Pd2RuNiGe2 (P-6m2)

This crystal was derived from Pd2PtNiGe2 (P-6m2; itself made from Ni2Ge by substitution) by replacing Pt by Co, then replacing Co by Ru.

The geometry is from PBEsol (GPAW, 650 eV cutoff) under symmetry constraints. Values from the machine-learned potential MACE-MPA-0 follow a separate relaxation.

Computing times, on virtual CPUs of a shared server
Method | k-points | One run
PBEsol (GPAW) | 11×11×7 | 2.6 min on 2 CPUs
MACE-MPA-0 | n/a | under 1 s on 1 CPU
One run is the wall time to compute the 6-atom cell from scratch, at fixed geometry with those k-points, plus any analysis of its bands, orbitals and charges, which differs between methods.

A machine-learned potential finds that this structure, once disturbed, distorts and gains at least 100 meV per atom. The density of states is a broadened average over interpolated bands, and can be 20% or more from the value at the Fermi level itself. The properties listed below are for a state with no moment on Ni.

data_Pd2RuNiGe2
_symmetry_space_group_name_H-M 'P-6m2'
_symmetry_Int_Tables_number 187
_cell_length_a 4.175
_cell_length_b 4.175
_cell_length_c 5.43
_cell_angle_alpha 90
_cell_angle_beta 90
_cell_angle_gamma 120
loop_
_atom_site_label
_atom_site_fract_x
_atom_site_fract_y
_atom_site_fract_z
Ni1 0.6667 0.3333 0
Ge1 0.6667 0.3333 0.5
Ge2 0.3333 0.6667 0
Pd1 0 0 0.2433
Ru1 0.3333 0.6667 0.5

Property | Method and value
Formation energy (eV/atom) | PBEsol gives −0.282, MACE-MPA-0 gives −0.241
Volume per atom (Å³) | PBEsol gives 13.66, MACE-MPA-0 gives 14.10
Bulk modulus (GPa) | MACE-MPA-0 gives 167
Density of states at E_F (states/eV per atom) | PBEsol gives 0.56

It has no band gap in PBEsol, and the states at the Fermi level are mainly Ru d and Pd d.

At 0 K, MACE-MPA-0 finds it unstable, with imaginary vibration in a supercell of 48 atoms (down to 82i cm⁻¹).